Magnetic moments of ErNi5Sn (Pnma)

The starting structure is that of ErCu5Sn (Pnma), with Cu replaced by Ni.

VASP relaxed the atoms and the lattice in PBE, with PBE PAW potentials (Ni_pv, Sn_d, Er_3), a 520 eV cutoff, Gaussian smearing of 0.1 eV and 3×6×3 k-points along the computed cell's own vectors. The spins are collinear and spin–orbit coupling is left out, so no moment has an orbital part. An atom's moment is the part within a sphere round it, so the atoms' moments needn't add up to the cell's.

Computing times, on virtual CPUs of a shared Intel Xeon server
Method | k-points | Work | Runs | Total CPU time
PBE (VASP) | 3×6×3 | 1 cell of 28 atoms, relaxed | 2 | 4.5 h
A total includes any relaxation, mostly from another method's geometry, and further runs for band edges, spin states, other properties or references, whose cells and meshes can differ.

The 4f electrons of Er are frozen in the core, as in Er³⁺, so no computed moment includes theirs. By Hund's rules the free ion has 9 μB, from spin and orbit together, and a crystal's field can lower that. The PBE formation energy is against the pure elements, each relaxed by the same method, and has no fitted corrections. In a test on known compounds, such values lay typically 0.05 eV per atom from measured enthalpies, and over 0.18 in one case of ten. It doesn't show whether the crystal is stable against other compounds.

Net spin moment of the 28-atom cell, without the 4f electrons of Er: PBE gives 0.01 μB
Formation energy: PBE gives −0.378 eV/atom
Volume: PBE gives 14.12 Å³ per atom

In PBE the state given has no atom with a moment of 0.1 μB or more, and no gap or one of under 0.1 eV. Its spins started with sizes of 1.5 μB on Ni. The crystal was relaxed from a start with parallel spins. No antiparallel start was tried, and one might keep its moments. The relaxation kept the symmetry of the atoms and their starting spins. Any distortions of under 0.02 Å were then averaged out.

The crystal is orthorhombic, Pnma (No. 62), with a = 8.010 Å, b = 4.837 Å, c = 10.203 Å. These and the sites are of the conventional cell, and the computed one has 28 atoms.

Element | Site | Position | Spin moment in PBE, without the 4f electrons of Er (μB)
Ni | 4c | 0.3117, 1/4, 0.2427 | 0.00
Ni | 8d | 0.0662, 0.5011, 0.3093 | 0.00
Ni | 4c | 0.4153, 1/4, 0.0171 | 0.00
Ni | 4c | 0.0484, 1/4, 0.0990 | 0.00
Sn | 4c | 0.1403, 1/4, 0.8607 | 0.00
Er | 4c | 0.2473, 1/4, 0.5603 | 0.00